Relaxed structures: GaAl2P2As

In GaAl2P2As, a fraction x of the Al atoms was replaced by In. Every composition used one cell of 12 atoms with 4 of these sites, and the atoms and the lattice relaxed.

GaAl2P2As (Cm), relaxed in r2SCAN:
{"group": "Cm", "cell": {"a": 17.044, "b": 3.917, "c": 7.836, "beta": 103.28}, "sites": [["Al", "2a", 0.002, 0, 0.5065], ["Al", "2a", 0.3302, 0, 0.6719], ["Al", "2a", 0.3324, 0, 0.1592], ["Al", "2a", 0.4983, 0.5, 0.9938], ["As", "2a", 0.0847, 0, 0.2903], ["As", "2a", 0.4149, 0, 0.4593], ["Ga", "2a", 0.1656, 0.5, 0.8345], ["Ga", "2a", 0.1716, 0.5, 0.3343], ["P", "2a", 0.0838, 0, 0.7942], ["P", "2a", 0.249, 0.5, 0.6287], ["P", "2a", 0.2511, 0.5, 0.1213], ["P", "2a", 0.4164, 0, 0.9561]]}

GaAl2P2As (Cm), relaxed in PBEsol:
{"group": "Cm", "cell": {"a": 17.014, "b": 3.912, "c": 7.825, "beta": 103.29}, "sites": [["Al", "2a", 0.0021, 0, 0.5068], ["Al", "2a", 0.33, 0, 0.6722], ["Al", "2a", 0.3324, 0, 0.1588], ["Al", "2a", 0.4983, 0.5, 0.9935], ["As", "2a", 0.0849, 0, 0.2902], ["As", "2a", 0.4148, 0, 0.4593], ["Ga", "2a", 0.1655, 0.5, 0.8346], ["Ga", "2a", 0.1719, 0.5, 0.3343], ["P", "2a", 0.0841, 0, 0.7945], ["P", "2a", 0.2487, 0.5, 0.6289], ["P", "2a", 0.251, 0.5, 0.121], ["P", "2a", 0.4165, 0, 0.956]]}

Ga2Al3InP4As2 (Cm), relaxed in r2SCAN:
{"group": "Cm", "cell": {"a": 17.298, "b": 3.963, "c": 7.929, "beta": 103.32}, "sites": [["Al", "2a", 0.1705, 0.5, 0.3334], ["Al", "2a", 0.1709, 0.5, 0.837], ["Al", "2a", 0.4977, 0.5, 0.4931], ["As", "2a", 0.084, 0.5, 0.5407], ["As", "2a", 0.4115, 0.5, 0.6961], ["Ga", "2a", 0.3276, 0, 0.6622], ["Ga", "2a", 0.3311, 0, 0.1687], ["In", "2a", 0.0019, 0, 0.0059], ["P", "2a", 0.0942, 0.5, 0.0474], ["P", "2a", 0.2489, 0, 0.3739], ["P", "2a", 0.2508, 0, 0.8767], ["P", "2a", 0.4109, 0.5, 0.2149]]}

Ga2Al3InP4As2 (Cm), relaxed in PBEsol:
{"group": "Cm", "cell": {"a": 17.252, "b": 3.956, "c": 7.913, "beta": 103.32}, "sites": [["Al", "2a", 0.0024, 0, 0.5074], ["Al", "2a", 0.3291, 0, 0.1628], ["Al", "2a", 0.3293, 0, 0.6667], ["As", "2a", 0.0886, 0, 0.3035], ["As", "2a", 0.4159, 0, 0.4593], ["Ga", "2a", 0.1688, 0.5, 0.8315], ["Ga", "2a", 0.1725, 0.5, 0.3376], ["In", "2a", 0.4981, 0.5, 0.9938], ["P", "2a", 0.0892, 0, 0.7858], ["P", "2a", 0.2491, 0.5, 0.1229], ["P", "2a", 0.2508, 0.5, 0.6262], ["P", "2a", 0.4061, 0, 0.9526]]}

GaAlInP2As (Cm), relaxed in PBEsol:
{"group": "Cm", "cell": {"a": 17.455, "b": 4.0, "c": 8.012, "beta": 103.29}, "sites": [["Al", "2a", 0.1731, 0.5, 0.324], ["Al", "2a", 0.4986, 0.5, 0.0102], ["As", "2a", 0.0918, 0.5, 0.5317], ["As", "2a", 0.4124, 0.5, 0.7175], ["Ga", "2a", 0.3284, 0, 0.6639], ["Ga", "2a", 0.3344, 0, 0.1642], ["In", "2a", 0.1673, 0.5, 0.8475], ["In", "2a", 0.4971, 0.5, 0.4903], ["P", "2a", 0.0777, 0.5, 0.0561], ["P", "2a", 0.2527, 0, 0.3682], ["P", "2a", 0.2561, 0, 0.8824], ["P", "2a", 0.4104, 0.5, 0.194]]}

Ga2AlIn3P4As2 (Cm), relaxed in PBEsol:
{"group": "Cm", "cell": {"a": 17.688, "b": 4.049, "c": 8.089, "beta": 103.15}, "sites": [["Al", "2a", 0.0023, 0, 0.9949], ["As", "2a", 0.0894, 0, 0.2808], ["As", "2a", 0.4139, 0, 0.46], ["Ga", "2a", 0.1626, 0.5, 0.8382], ["Ga", "2a", 0.1704, 0.5, 0.3303], ["In", "2a", 0.0062, 0, 0.5084], ["In", "2a", 0.3265, 0, 0.676], ["In", "2a", 0.3321, 0, 0.1528], ["P", "2a", 0.0879, 0, 0.808], ["P", "2a", 0.2377, 0.5, 0.626], ["P", "2a", 0.2444, 0.5, 0.1159], ["P", "2a", 0.4266, 0, 0.9587]]}

GaIn2P2As (Cm), relaxed in r2SCAN:
{"group": "Cm", "cell": {"a": 18.02, "b": 4.112, "c": 8.21, "beta": 103.16}, "sites": [["As", "2a", 0.0933, 0, 0.2942], ["As", "2a", 0.4152, 0, 0.4595], ["Ga", "2a", 0.1659, 0.5, 0.8347], ["Ga", "2a", 0.171, 0.5, 0.3339], ["In", "2a", 0.002, 0, 0.9959], ["In", "2a", 0.0061, 0, 0.5084], ["In", "2a", 0.3262, 0, 0.6693], ["In", "2a", 0.3286, 0, 0.1578], ["P", "2a", 0.0929, 0, 0.7991], ["P", "2a", 0.2401, 0.5, 0.6236], ["P", "2a", 0.2424, 0.5, 0.1177], ["P", "2a", 0.4164, 0, 0.9559]]}

GaIn2P2As (Cm), relaxed in PBEsol:
{"group": "Cm", "cell": {"a": 17.93, "b": 4.099, "c": 8.185, "beta": 103.18}, "sites": [["As", "2a", 0.0932, 0, 0.294], ["As", "2a", 0.4151, 0, 0.4596], ["Ga", "2a", 0.1658, 0.5, 0.8349], ["Ga", "2a", 0.1712, 0.5, 0.3339], ["In", "2a", 0.0019, 0, 0.9956], ["In", "2a", 0.0062, 0, 0.5087], ["In", "2a", 0.326, 0, 0.6695], ["In", "2a", 0.3286, 0, 0.1575], ["P", "2a", 0.0929, 0, 0.7993], ["P", "2a", 0.2401, 0.5, 0.6237], ["P", "2a", 0.2425, 0.5, 0.1176], ["P", "2a", 0.4164, 0, 0.9557]]}
